Relaxed structures: NaOH

Films of NaOH with (010) faces were cut to different thicknesses. Each has the bulk's composition, and bare surfaces. The in-plane lattice was held at the bulk's, and all atoms relaxed.

NaOH (P21/m), relaxed in r2SCAN (VASP):
{"group": "P2_1/m", "cell": {"a": 3.379, "b": 3.364, "c": 5.672, "beta": 106.43}, "sites": [["H", "2e", 0.0366, 0.75, 0.5841], ["Na", "2e", 0.334, 0.75, 0.18], ["O", "2e", 0.1416, 0.75, 0.7611]]}

The (010) surface of NaOH (P21/m), 5.1 Å film, relaxed in r2SCAN (VASP):
9
Lattice="5.7038 0.0447 0 -0.9721 3.2333 0 0 0 16.3799" pbc="T T F"
H 1.757 0.092 5.91
O 0.694 2.643 6.585
Na 4.208 2.175 6.699
H 3.451 0.117 8.19
O 4.358 0.466 8.19
Na 1.05 1.09 8.19
Na 4.208 2.175 9.681
O 0.694 2.643 9.795
H 1.757 0.092 10.47

The (010) surface of NaOH (P21/m), 6.8 Å film, relaxed in r2SCAN (VASP):
12
Lattice="5.7038 0.0447 0 -0.9721 3.2333 0 0 0 18.0698" pbc="T T F"
H 1.886 0.305 6.114
Na 4.35 2.286 6.683
O 0.83 2.801 6.731
H 3.439 0.186 7.745
O 4.313 0.519 8.036
Na 0.904 1.153 8.323
Na 3.828 2.125 9.747
O 0.419 2.759 10.034
H 1.292 3.092 10.325
O 3.902 0.477 11.339
Na 0.382 0.992 11.387
H 2.846 2.973 11.955

The (010) surface of NaOH (P21/m), 6.8 Å film, relaxed in PBEsol (GPAW):
12
Lattice="5.6772 0.0025 0 -0.9917 3.2607 0 0 0 18.0698" pbc="T T F"
H 1.904 0.343 6.096
Na 4.348 2.271 6.686
O 0.859 2.87 6.734
H 3.404 0.158 7.668
O 4.284 0.475 8.014
Na 0.931 1.182 8.341
Na 3.754 2.081 9.728
O 0.401 2.789 10.056
H 1.281 3.105 10.402
O 3.826 0.393 11.336
Na 0.337 0.992 11.383
H 2.781 2.92 11.974

The (010) surface of NaOH (P21/m), 8.4 Å film, relaxed in r2SCAN (VASP):
15
Lattice="5.7038 0.0447 0 -0.9721 3.2333 0 0 0 19.7598" pbc="T T F"
H 1.782 0.162 5.97
O 0.727 2.72 6.653
Na 4.238 2.195 6.756
H 3.367 0.119 7.827
O 4.232 0.435 8.151
Na 0.878 1.086 8.226
Na 4.016 2.128 9.88
O 0.496 2.724 9.88
H 1.41 3.042 9.88
Na 0.878 1.086 11.534
O 4.232 0.435 11.609
H 3.367 0.119 11.933
Na 4.238 2.195 13.003
O 0.727 2.72 13.107
H 1.782 0.162 13.79
